Computed properties of Ag4SeO5 (I4/m)

This crystal was derived from Ag4TeO5 (I4/m) by replacing Te by Se.

VASP relaxed the cell in r2SCAN, with PBE PAW potentials (O, Se, Ag), a 520 eV cutoff, Gaussian smearing of 0.1 eV. A copy was also relaxed with the machine-learned potential PET-OMAD-S.

Computing times, on virtual CPUs of a shared Intel Xeon server
Method | k-points | One run
r2SCAN (VASP) | 8×8×8 | 4.7 min on 4 CPUs
PET-OMAD-S | n/a | under 1 s on 1 CPU
One run is the wall time to compute the 10-atom cell from scratch, at fixed geometry with those k-points, plus any analysis of its bands, orbitals and charges, which differs between methods.

A machine-learned potential finds that this structure, once disturbed, distorts and gains at least 15 meV per atom. The density of states is a broadened average over interpolated bands, and can be 20% or more from the value at the Fermi level itself.

Method | Formation energy (eV/atom) | Volume per atom (Å³) | Bulk modulus (GPa) | Density of states at E_F (states/eV per atom)
r2SCAN | −0.285 | 12.57 | n/a | 0.42
PET-OMAD-S | n/a | 12.44 | 125 | n/a

It has no band gap in r2SCAN, and the states at the Fermi level are mainly O p and Ag d.

At 0 K, PET-OMAD-S finds it unstable, with imaginary vibration in a supercell of 80 atoms (down to 159i cm⁻¹).

The crystal is tetragonal (I4/m). Its primitive cell in POSCAR format:
Ag4SeO5
1.0
-4.1504 4.1504 1.8249
4.1504 -4.1504 1.8249
4.1504 4.1504 -1.8249
O Ag Se
5 4 1
Direct
0.5 0.5 0
0.1215 0.8198 0.9413
0.8785 0.1802 0.0587
0.1802 0.1215 0.3017
0.8198 0.8785 0.6983
0.159 0.4111 0.5701
0.841 0.5889 0.4299
0.5889 0.159 0.7479
0.4111 0.841 0.2521
0 0 0